Orthorhombic BaMgAg2Al from first principles

BaMgAg2Al was modelled from BaMgAg2Zn (Imm2) by replacing Zn by Al.

How was it computed?
Structure relaxed by PBEsol in a DFT program. Relaxed separately: the hybrid HSE06.

Computing times, on virtual CPUs of a shared Intel Xeon server
Method | k-points | One run
PBEsol | 10×10×10 | 2 min on 1 CPU
r2SCAN | 10×10×10 | 3.8 min on 1 CPU
HISS | 8×8×8 | 1.8 min on 8 CPUs
HSE06 | 8×8×8 | 2 min on 8 CPUs
One run is the wall time to compute the 5-atom cell from scratch, at fixed geometry with those k-points, plus any analysis of its bands, orbitals and charges, which differs between methods.

PBEsol: This metal's shear constants change too much with the k-mesh or smearing to give. The plasma energy is the unscreened one, from the bands' slopes on the Fermi surface, which was sampled on a fine grid of its own, and not on the k-mesh. It is not the plasmon's energy, which is shifted by transitions between bands. Among metals that have been measured, Drude fits to optical data mostly come within 10% of such values for simple and noble metals. They are up to about 40% lower for transition metals and their compounds, and lower still for strongly correlated ones. The mean over directions is a root mean square. The product ρλ of resistivity and mean free path follows from the Fermi surface alone, which was sampled on a fine grid of its own, and not on the k-mesh. It assumes one mean free path λ for all electrons, and gives neither ρ nor λ by itself. The smaller it is, the less resistivity a thin film's or wire's surfaces add. As a guide to real films it is rough: among metals that have been measured, fits to resistivity against thickness match it for some, and are larger for most, at times tenfold. The mean over directions is a harmonic one. HSE06 tends to make a metal's bands too wide and its moments too large, so a GGA is often nearer to measurement.

What does the calculation predict?
Formation energy (eV/atom): PBEsol gives −0.173, HSE06 gives −0.168
Volume per atom (Å³): PBEsol gives 24.19, HSE06 gives 25.74
Drude plasma energy (mean over directions), in eV: PBEsol gives 4.51
Resistivity times mean free path, ρλ (mean over directions), in 10⁻¹⁶ Ω m²: PBEsol gives 14.9

It has no band gap in PBEsol. It has none in HISS or HSE06 either. The machine-learned potential PET-MAD-S 1.6 has no result, as it relaxes the crystal to another structure.

What is known of its stability?
At 0 K, PBEsol finds an imaginary vibration in a supercell of 135 atoms, which may only come from too few k-points.

Where are the atoms?
The crystal is orthorhombic (Imm2). Its primitive cell in extended XYZ format, in Å:
5
Lattice="-4.1885 0 0 0 4.7804 0 2.0943 -2.3902 -6.0404" pbc="T T T"
Mg -2.094 0 -2.986
Al -2.094 2.39 -1.423
Ag 0 0 -4.788
Ag 0 2.39 -2.985
Ba -2.094 2.39 -5.982